LaAu2Zn2 (I4/mmm)

The starting structure is a calculated one from the Open Quantum Materials Database.

We optimised the atoms and lattice with plane-wave r2SCAN in our DFT code, keeping the symmetry. For comparison we relaxed it with the hybrid HSE06 (our DFT code), PBEsol (our DFT code) and the hybrid HISS+SOC (our DFT code).

Computing times, on virtual CPUs of a shared AMD EPYC server
Method | k-points | One run
r2SCAN (our DFT code) | 9×9×9 | 36 s on 1 CPU
r2SCAN (GPAW) | 9×9×9 | not given
PBEsol (our DFT code) | 9×9×9 | 23 s on 1 CPU
r2SCAN-L (VASP) | 9×9×9 | not given
r2SCAN+SOC (our DFT code) | 9×9×9 | 62 s on 1 CPU
HSE06 (our DFT code) | 7×7×7 | 33 s on 4 CPUs
HISS+SOC (our DFT code) | 7×7×7 | 89 s on 16 CPUs
One run is the wall time to compute the 5-atom cell from scratch, at fixed geometry with those k-points, plus any analysis of its bands, orbitals and charges, which differs between methods.

HSE06 tends to make a metal's bands too wide and its moments too large, so a GGA is often nearer to measurement. HISS+SOC tends to make a metal's bands too wide and its moments too large, so a GGA is often nearer to measurement. HISS is a doubly range-separated hybrid on PBE, with exact exchange only at middle range. The density of states is a broadened average over interpolated bands, and can be 20% or more from the value at the Fermi level itself. The k-mesh alone can make changes of about 3% in the density of states, so its trend here is hardly resolved.

The crystal is tetragonal (I4/mmm). Its primitive cell in fractional coordinates:
a, b, c = 4.181, 4.181, 6.663 Å; α, β, γ = 108.28°, 71.72°, 90°
Zn 0.75 0.75 0.5
Zn 0.25 0.25 0.5
La 0 0 0
Au 0.3825 0.6175 0.2349
Au 0.6175 0.3825 0.7651

At 0 K, r2SCAN finds no imaginary vibration at the zone centre.

Property | r2SCAN | HSE06 | PBEsol | HISS+SOC
Formation energy (eV/atom) | −0.618 | −0.590 | −0.545 | n/a
Volume per atom (Å³) | 20.88 | 21.23 | 20.27 | 21.01
Bulk modulus (GPa) | n/a | n/a | 97 | n/a
Density of states at E_F (states/eV per atom) | 0.57 | 0.49 | 0.58 | 0.47
Highest phonon at Γ (cm⁻¹) | 162 | 158 | 165 | 160

It has no band gap in r2SCAN. It has none in HSE06 or HISS+SOC either.